Monoclinic InGa3PBiSb2 from first principles

InGa3PBiSb2 was derived from InGa3AsSb3 (R3m; itself made from GaSb by substitution) by replacing As by P, then replacing 33.3% of the Sb by Bi in an ordered pattern.

VASP relaxed the cell in PBE, with PBE PAW potentials (P, Ga_d, In_d, Sb, Bi_d), a 450 eV cutoff, Gaussian smearing of 0.1 eV. A copy was also relaxed with the machine-learned potential PET-OMAD-S.

Computing times, on virtual CPUs of a shared server
Method | k-points | One run
PBE (VASP) | 6×6×6 | not given
r2SCAN (GPAW) | 6×6×6 | 9.7 min on 8 CPUs
PET-OMAD-S | n/a | under 1 s on 1 CPU
One run is the wall time to compute the 8-atom cell from scratch, at fixed geometry with those k-points, plus any analysis of its bands, orbitals and charges, which differs between methods.

The density of states is a broadened average over interpolated bands, and can be 20% or more from the value at the Fermi level itself. The formation energy's elemental references include orthorhombic P.

data_InGa3PBiSb2
_symmetry_space_group_name_H-M 'Cm'
_symmetry_Int_Tables_number 8
_cell_length_a 8.793
_cell_length_b 8.783
_cell_length_c 6.179
_cell_angle_alpha 90
_cell_angle_beta 90.41
_cell_angle_gamma 90
loop_
_atom_site_label
_atom_site_fract_x
_atom_site_fract_y
_atom_site_fract_z
Ga1 0.251 0.2684 0.0108
Ga2 0.9838 0 0.4898
P1 0.7587 0 0.242
In1 0.517 0 0.488
Bi1 0.2405 0 0.2411
Sb1 0.4991 0.2576 0.7588

At 0 K, PET-OMAD-S finds no imaginary vibration in a supercell of 64 atoms. Its PBE energy of mixing from InGa3PSb3 and InGa3PBi3 in the R3m structure is +5 meV/atom.

Property | Method and value
Formation energy (eV/atom) | PBE gives −0.098, PET-OMAD-S gives −0.073
Volume per atom (Å³) | PBE gives 29.82, PET-OMAD-S gives 28.30
Bulk modulus (GPa) | PET-OMAD-S gives 49
Density of states within 0.4 eV of E_F (states/eV per atom) | PBE gives 0.09

It has no band gap in PBE.